Relaxed structures: Si

In pure Si, one Si atom in 48 was replaced by Li, Ag or Pt. All runs used one cell of 48 atoms, in which the atoms and the lattice relaxed.

Li substituting for Si in Si (P63/mmc), 1 in 48, spin-polarized, relaxed in r2SCAN:
{"group": "R3", "cell": {"a": 13.266, "c": 19.128}, "sites": [["Li", "3a", 0, 0, 0.142], ["Si", "3a", 0, 0, 0.0174], ["Si", "3a", 0, 0, 0.355], ["Si", "3a", 0, 0, 0.4788], ["Si", "3a", 0, 0, 0.6874], ["Si", "3a", 0, 0, 0.8115], ["Si", "9b", 0.0002, 0.6673, 0.9791], ["Si", "9b", 0.0002, 0.6675, 0.8548], ["Si", "9b", 0.0002, 0.1652, 0.9766], ["Si", "9b", 0.0003, 0.5, 0.1454], ["Si", "9b", 0.0003, 0.1672, 0.6454], ["Si", "9b", 0.0005, 0.1679, 0.853], ["Si", "9b", 0.0016, 0.5016, 0.8126], ["Si", "9b", 0.0024, 0.5011, 0.6885], ["Si", "9b", 0.1596, 0.4928, 0.8591], ["Si", "9b", 0.1652, 0.4978, 0.9808], ["Si", "9b", 0.1663, 0.8324, 0.3548], ["Si", "9b", 0.1668, 0.4995, 0.1879], ["Si", "9b", 0.1669, 0.3351, 0.6869], ["Si", "9b", 0.1675, 0.8325, 0.8111]]}

Li substituting for Si in Si (P63/mmc), 1 in 48, spin-polarized, relaxed in PBEsol:
{"group": "R3", "cell": {"a": 13.223, "c": 19.094}, "sites": [["Li", "3a", 0, 0, 0.1412], ["Si", "3a", 0, 0, 0.0186], ["Si", "3a", 0, 0, 0.3555], ["Si", "3a", 0, 0, 0.4792], ["Si", "3a", 0, 0, 0.6873], ["Si", "3a", 0, 0, 0.8113], ["Si", "9b", 0.0003, 0.6675, 0.9791], ["Si", "9b", 0.0004, 0.6677, 0.8548], ["Si", "9b", 0.0004, 0.1646, 0.976], ["Si", "9b", 0.0004, 0.1675, 0.6454], ["Si", "9b", 0.0004, 0.5, 0.1452], ["Si", "9b", 0.001, 0.1686, 0.8527], ["Si", "9b", 0.0027, 0.5022, 0.8128], ["Si", "9b", 0.0031, 0.5013, 0.6887], ["Si", "9b", 0.1623, 0.4954, 0.8594], ["Si", "9b", 0.1652, 0.4976, 0.9812], ["Si", "9b", 0.1661, 0.8323, 0.3549], ["Si", "9b", 0.1666, 0.4988, 0.188], ["Si", "9b", 0.167, 0.3358, 0.6867], ["Si", "9b", 0.1681, 0.3364, 0.8108]]}

Ag substituting for Si in Si (P63/mmc), 1 in 48, spin-polarized, relaxed in r2SCAN:
{"group": "R3", "cell": {"a": 13.261, "c": 19.13}, "sites": [["Ag", "3a", 0, 0, 0.1418], ["Si", "3a", 0, 0, 0.0155], ["Si", "3a", 0, 0, 0.3551], ["Si", "3a", 0, 0, 0.4789], ["Si", "3a", 0, 0, 0.6875], ["Si", "3a", 0, 0, 0.8116], ["Si", "9b", 0.0002, 0.6662, 0.5215], ["Si", "9b", 0.0002, 0.6664, 0.6458], ["Si", "9b", 0.0003, 0.1663, 0.9764], ["Si", "9b", 0.0003, 0.5003, 0.1454], ["Si", "9b", 0.0005, 0.1673, 0.6456], ["Si", "9b", 0.0006, 0.1682, 0.8529], ["Si", "9b", 0.0018, 0.5013, 0.8128], ["Si", "9b", 0.0021, 0.501, 0.6887], ["Si", "9b", 0.1633, 0.4965, 0.8585], ["Si", "9b", 0.1653, 0.4981, 0.9808], ["Si", "9b", 0.1664, 0.8326, 0.3549], ["Si", "9b", 0.1666, 0.4994, 0.1881], ["Si", "9b", 0.1672, 0.3351, 0.6872], ["Si", "9b", 0.1677, 0.3356, 0.8114]]}

Ag substituting for Si in Si (P63/mmc), 1 in 48, spin-polarized, relaxed in PBEsol (doubtful):
{"group": "R3", "cell": {"a": 13.216, "c": 19.105}, "sites": [["Ag", "3a", 0, 0, 0.8073], ["Si", "3a", 0, 0, 0.0222], ["Si", "3a", 0, 0, 0.1458], ["Si", "3a", 0, 0, 0.3541], ["Si", "3a", 0, 0, 0.4781], ["Si", "3a", 0, 0, 0.6825], ["Si", "9b", 0.0004, 0.166, 0.6423], ["Si", "9b", 0.0004, 0.666, 0.1882], ["Si", "9b", 0.0004, 0.6675, 0.6457], ["Si", "9b", 0.0005, 0.5004, 0.8119], ["Si", "9b", 0.0006, 0.1676, 0.3123], ["Si", "9b", 0.0012, 0.1692, 0.5192], ["Si", "9b", 0.003, 0.5014, 0.3557], ["Si", "9b", 0.0032, 0.5021, 0.4797], ["Si", "9b", 0.1651, 0.4975, 0.6479], ["Si", "9b", 0.166, 0.4992, 0.5258], ["Si", "9b", 0.1662, 0.8323, 0.0216], ["Si", "9b", 0.1663, 0.4986, 0.8549], ["Si", "9b", 0.1674, 0.3357, 0.3537], ["Si", "9b", 0.1685, 0.3372, 0.4777]]}

Pt substituting for Si in Si (P63/mmc), 1 in 48, relaxed in r2SCAN:
{"group": "R3", "cell": {"a": 13.191, "c": 19.201}, "sites": [["Pt", "3a", 0, 0, 0.8032], ["Si", "3a", 0, 0, 0.0245], ["Si", "3a", 0, 0, 0.1476], ["Si", "3a", 0, 0, 0.354], ["Si", "3a", 0, 0, 0.4777], ["Si", "3a", 0, 0, 0.6804], ["Si", "9b", 0.0002, 0.5008, 0.6884], ["Si", "9b", 0.0003, 0.6675, 0.5217], ["Si", "9b", 0.0003, 0.666, 0.3121], ["Si", "9b", 0.0005, 0.1681, 0.3127], ["Si", "9b", 0.0007, 0.5003, 0.8116], ["Si", "9b", 0.0008, 0.1673, 0.6415], ["Si", "9b", 0.0027, 0.1715, 0.5188], ["Si", "9b", 0.0029, 0.5014, 0.3559], ["Si", "9b", 0.007, 0.5042, 0.4798], ["Si", "9b", 0.1562, 0.0005, 0.8595], ["Si", "9b", 0.1652, 0.4963, 0.8556], ["Si", "9b", "1/6", 0.4987, 0.6484], ["Si", "9b", 0.1681, 0.3363, 0.3539], ["Si", "9b", 0.1701, 0.829, 0.4775]]}

Pt substituting for Si in Si (P63/mmc), 1 in 48, relaxed in PBEsol:
{"group": "R3", "cell": {"a": 13.157, "c": 19.157}, "sites": [["Pt", "3a", 0, 0, 0.8026], ["Si", "3a", 0, 0, 0.0248], ["Si", "3a", 0, 0, 0.1479], ["Si", "3a", 0, 0, 0.354], ["Si", "3a", 0, 0, 0.4777], ["Si", "3a", 0, 0, 0.6803], ["Si", "9b", 0.0002, 0.5009, 0.6884], ["Si", "9b", 0.0003, 0.6659, 0.3121], ["Si", "9b", 0.0005, 0.6677, 0.5217], ["Si", "9b", 0.0007, 0.1683, 0.3128], ["Si", "9b", 0.0009, 0.5005, 0.8115], ["Si", "9b", 0.0009, 0.1675, 0.641], ["Si", "9b", 0.003, 0.1719, 0.5184], ["Si", "9b", 0.0033, 0.5016, 0.3563], ["Si", "9b", 0.0077, 0.5043, 0.4801], ["Si", "9b", 0.1554, 0.0006, 0.8598], ["Si", "9b", 0.1651, 0.496, 0.8557], ["Si", "9b", 0.1667, 0.4983, 0.6487], ["Si", "9b", 0.1683, 0.3367, 0.3538], ["Si", "9b", 0.1708, 0.8288, 0.4773]]}
